Relaxed structures: ZrReS4

One point defect at a time was put into a sheet of ZrReS4: S vacancy (site 2 of 3); Re vacancy; Re-on-Zr antisite. The perfect cell has 36 atoms. Its lattice was held, and the atoms relaxed.

A sheet of ZrReS4, relaxed in r2SCAN:
36
Lattice="-10.2312 5.8656 0 -0.1471 -11.7924 0 0 0 16.32" pbc="T T F"
S -3.51 -9.81 6.542
S -6.872 -3.924 6.542
S -10.233 1.962 6.542
S -0.223 -9.835 6.64
S -1.861 -6.966 6.64
S -3.584 -3.949 6.64
S -5.222 -1.08 6.64
S -6.945 1.937 6.64
S -8.584 4.806 6.64
S -5.081 -6.805 6.831
S -8.443 -0.919 6.831
S -1.573 -0.898 6.831
Re -1.994 -10.521 8.16
Re -3.352 -8.143 8.16
Zr -6.932 -7.862 8.153
Zr -8.645 -4.937 8.167
Zr -1.776 -4.917 8.167
Re -5.355 -4.635 8.16
Re -6.714 -2.257 8.16
Zr -10.293 -1.976 8.153
Zr -3.424 -1.955 8.153
Zr -5.137 0.969 8.167
Re -8.717 1.251 8.16
Re -10.075 3.629 8.16
S -3.626 -5.974 9.489
S -6.988 -0.088 9.489
S -0.118 -0.067 9.489
S -5.124 -8.829 9.68
S -6.847 -5.812 9.68
S -8.485 -2.943 9.68
S -1.615 -2.923 9.68
S -10.208 0.074 9.68
S -3.338 0.094 9.68
S -1.836 -8.854 9.778
S -5.197 -2.968 9.778
S -8.559 2.918 9.778

A sheet of ZrReS4, relaxed in PBEsol:
36
Lattice="-10.0008 5.7976 0 -0.0886 -11.5595 0 0 0 16.32" pbc="T T F"
S -3.369 -9.597 6.515
S -6.673 -3.811 6.515
S -9.978 1.975 6.515
S -0.172 -9.616 6.606
S -1.762 -6.833 6.606
S -3.476 -3.831 6.606
S -5.066 -1.047 6.606
S -6.78 1.955 6.606
S -8.37 4.739 6.606
S -4.903 -6.636 6.821
S -8.207 -0.851 6.821
S -1.51 -0.863 6.821
Zr -8.392 -4.792 8.117
Zr -1.695 -4.804 8.117
Zr -4.999 0.981 8.117
Re -1.871 -10.348 8.16
Re -3.254 -7.924 8.16
Zr -6.734 -7.682 8.203
Re -5.175 -4.562 8.16
Re -6.558 -2.139 8.16
Zr -10.038 -1.896 8.203
Zr -3.341 -1.908 8.203
Re -8.479 1.224 8.16
Re -9.863 3.647 8.16
S -3.526 -5.85 9.499
S -6.83 -0.064 9.499
S -0.133 -0.076 9.499
S -4.953 -8.655 9.714
S -6.668 -5.653 9.714
S -8.257 -2.87 9.714
S -1.56 -2.882 9.714
S -9.972 0.132 9.714
S -3.275 0.12 9.714
S -1.756 -8.675 9.805
S -5.06 -2.889 9.805
S -8.364 2.896 9.805

A neutral S vacancy (site 2 of 3) in a sheet of ZrReS4, 36-atom cell, relaxed in r2SCAN:
35
Lattice="-10.2312 5.8656 0 -0.1471 -11.7924 0 0 0 16.32" pbc="T T F"
S -3.43 -9.827 6.483
S -6.885 -3.932 6.497
S -10.206 2.039 6.483
S -3.529 -3.915 6.635
S -5.165 -1.05 6.635
S -0.256 -9.904 6.74
S -1.833 -6.993 6.694
S -5.024 -6.831 6.673
S -8.436 -0.856 6.673
S -6.954 1.974 6.694
S -8.66 4.813 6.74
S -1.718 -0.981 7.029
Re -5.378 -4.607 8.047
Re -6.701 -2.291 8.047
Zr -6.762 -7.737 8.062
Zr -1.609 -4.793 8.111
Zr -10.099 -1.892 8.062
Zr -4.946 1.05 8.111
Re -2.07 -10.597 8.246
Re -3.323 -8.17 8.158
Re -8.725 1.289 8.158
Re -10.178 3.602 8.246
Zr -3.699 -2.112 8.338
Zr -8.964 -5.119 8.38
S -3.619 -5.894 9.33
S -6.915 -0.122 9.33
S -6.794 -5.68 9.611
S -8.345 -2.965 9.611
S -5.142 -8.75 9.674
S -1.829 -8.838 9.744
S -0.276 -0.158 9.747
S -10.149 0.018 9.674
S -8.542 2.916 9.744
S -1.702 -2.975 9.772
S -3.427 0.046 9.772

A neutral S vacancy (site 2 of 3) in a sheet of ZrReS4, 36-atom cell, relaxed in PBEsol:
35
Lattice="-10.0008 5.7976 0 -0.0886 -11.5595 0 0 0 16.32" pbc="T T F"
S -3.267 -9.575 6.441
S -9.906 2.052 6.441
S -0.204 -9.66 6.594
S -1.719 -6.796 6.628
S -6.744 -3.851 6.561
S -6.727 1.973 6.628
S -8.424 4.733 6.594
S -3.47 -3.805 6.652
S -5.04 -1.056 6.652
S -4.883 -6.652 6.752
S -8.211 -0.825 6.752
S -1.69 -0.965 7.017
Re -3.197 -7.939 8.132
Zr -1.55 -4.654 8.063
Re -5.244 -4.643 8.134
Re -6.664 -2.157 8.134
Zr -4.796 1.03 8.063
Re -8.462 1.281 8.132
Re -1.88 -10.366 8.19
Zr -6.676 -7.658 8.167
Zr -8.65 -4.94 8.174
Zr -9.988 -1.859 8.167
Re -9.883 3.649 8.19
Zr -3.625 -2.07 8.412
S -3.502 -5.786 9.36
S -6.762 -0.076 9.36
S -4.934 -8.599 9.693
S -6.647 -5.546 9.71
S -8.154 -2.906 9.71
S -0.205 -0.117 9.664
S -9.913 0.12 9.693
S -1.729 -8.653 9.787
S -1.6 -2.875 9.758
S -3.289 0.083 9.758
S -8.331 2.908 9.787

A neutral Re vacancy in a sheet of ZrReS4, 36-atom cell, relaxed in r2SCAN:
35
Lattice="-10.2312 5.8656 0 -0.1471 -11.7924 0 0 0 16.32" pbc="T T F"
S -3.47 -3.936 6.469
S -3.332 1.902 6.529
S -1.842 -7.08 6.568
S -5.294 -1.018 6.6
S -10.251 2.047 6.58
S -0.146 -9.908 6.712
S -4.974 -7.06 6.689
S -7.032 -3.741 6.736
S -1.497 -0.827 6.736
S -6.953 2 6.736
S -8.535 -0.784 6.84
S -8.487 4.857 6.774
Zr -3.343 -2.017 7.885
Zr -2.044 -5.102 8.105
Zr -10.309 -2.027 8.143
Re -1.965 -10.572 8.16
Re -3.3 -8.235 8.16
Zr -6.636 -7.724 8.215
Re -6.811 -2.087 8.16
Zr -5.084 0.956 8.177
Re -8.766 1.337 8.16
Re -10.137 3.737 8.16
Zr -8.633 -5.038 8.435
S -1.709 -2.98 9.546
S -7.056 0.06 9.48
S -3.461 -6.196 9.631
S -5.274 -2.737 9.584
S -0.218 -0.097 9.584
S -3.314 -0.009 9.608
S -10.259 0.112 9.584
S -8.502 -2.85 9.72
S -8.623 2.977 9.74
S -5.035 -8.903 9.752
S -1.783 -8.921 9.791
S -6.916 -5.904 9.851

A neutral Re vacancy in a sheet of ZrReS4, 36-atom cell, relaxed in PBEsol:
35
Lattice="-10.0008 5.7976 0 -0.0886 -11.5595 0 0 0 16.32" pbc="T T F"
S -3.309 -9.653 6.471
S -1.757 -6.938 6.532
S -3.511 -3.906 6.544
S -10.026 2.05 6.541
S -5.126 -0.969 6.567
S -0.087 -9.706 6.656
S -4.834 -6.914 6.684
S -6.8 -3.632 6.699
S -1.46 -0.809 6.73
S -6.78 1.991 6.694
S -8.285 4.795 6.726
S -8.34 -0.726 6.862
Zr -3.279 -1.968 7.961
Zr -1.903 -4.969 8.055
Zr -4.882 0.982 8.121
Re -1.853 -10.378 8.16
Re -3.198 -8.023 8.16
Zr -0.097 -7.794 8.199
Re -6.646 -1.985 8.16
Re -8.555 1.358 8.16
Re -9.912 3.733 8.16
Zr -6.486 -7.587 8.265
Zr -8.372 -4.877 8.359
S -6.87 0.114 9.458
S -3.322 -6.05 9.636
S -1.652 -2.926 9.594
S -5.149 -2.689 9.621
S -0.205 -0.093 9.59
S -10.003 0.15 9.626
S -3.241 0.001 9.664
S -1.737 -8.756 9.849
S -4.865 -8.713 9.788
S -6.585 -5.662 9.776
S -8.294 -2.778 9.753
S -8.404 2.977 9.779

A neutral Re-on-Zr antisite in a sheet of ZrReS4, 36-atom cell, relaxed in r2SCAN:
36
Lattice="-10.2312 5.8656 0 -0.1471 -11.7924 0 0 0 16.32" pbc="T T F"
S -6.935 -3.96 6.445
S -3.483 -9.798 6.548
S -10.208 1.979 6.548
S -1.777 -7.017 6.66
S -8.739 -6.783 6.727
S -10.283 -4.08 6.727
S -3.632 -4.002 6.72
S -5.293 -1.094 6.72
S -1.528 -0.873 6.729
S -6.947 2.035 6.66
S -5.118 -6.844 6.852
S -8.496 -0.93 6.852
Zr -3.312 -1.891 8.028
Re -1.978 -10.546 8.131
Re -3.3 -8.12 8.149
Re -8.327 -4.755 8.138
Re -5.555 -4.824 8.148
Re -6.977 -2.333 8.148
Re -8.67 1.284 8.149
Re -10.088 3.655 8.131
Zr -1.767 -4.981 8.175
Zr -5.188 1.009 8.175
Zr -7.07 -7.749 8.251
Zr -10.266 -2.151 8.251
S -10.282 -5.872 9.297
S -3.678 -5.968 9.47
S -7.009 -0.135 9.47
S -5.131 -8.795 9.648
S -5.281 -3.016 9.621
S -1.588 -2.874 9.639
S -10.182 0.049 9.648
S -3.282 0.092 9.639
S -1.85 -8.889 9.812
S -6.96 -5.726 9.821
S -8.468 -3.084 9.821
S -8.596 2.924 9.812

A neutral Re-on-Zr antisite in a sheet of ZrReS4, 36-atom cell, relaxed in PBEsol:
36
Lattice="-10.0008 5.7976 0 -0.0886 -11.5595 0 0 0 16.32" pbc="T T F"
S -6.732 -3.845 6.443
S -3.329 -9.576 6.492
S -9.939 1.999 6.492
S -1.674 -6.892 6.605
S -6.786 2.06 6.605
S -8.516 -6.605 6.709
S -10.016 -3.979 6.709
S -3.499 -3.921 6.692
S -5.155 -1.021 6.692
S -4.94 -6.684 6.833
S -8.266 -0.858 6.833
S -1.524 -0.87 6.766
Re -1.919 -10.375 8.141
Re -3.162 -7.909 8.142
Zr -1.603 -4.86 8.121
Re -8.112 -4.633 8.144
Zr -3.326 -1.899 8.114
Zr -5.001 1.089 8.121
Re -8.419 1.296 8.142
Re -9.911 3.619 8.141
Re -5.365 -4.704 8.153
Re -6.778 -2.231 8.153
Zr -6.864 -7.542 8.258
Zr -9.984 -2.079 8.258
S -10.025 -5.725 9.307
S -3.535 -5.826 9.456
S -6.814 -0.085 9.456
S -4.973 -8.566 9.674
S -5.146 -2.939 9.701
S -1.554 -2.842 9.69
S -9.904 0.07 9.674
S -3.238 0.106 9.69
S -1.777 -8.715 9.828
S -6.765 -5.574 9.848
S -8.238 -2.994 9.848
S -8.408 2.898 9.828
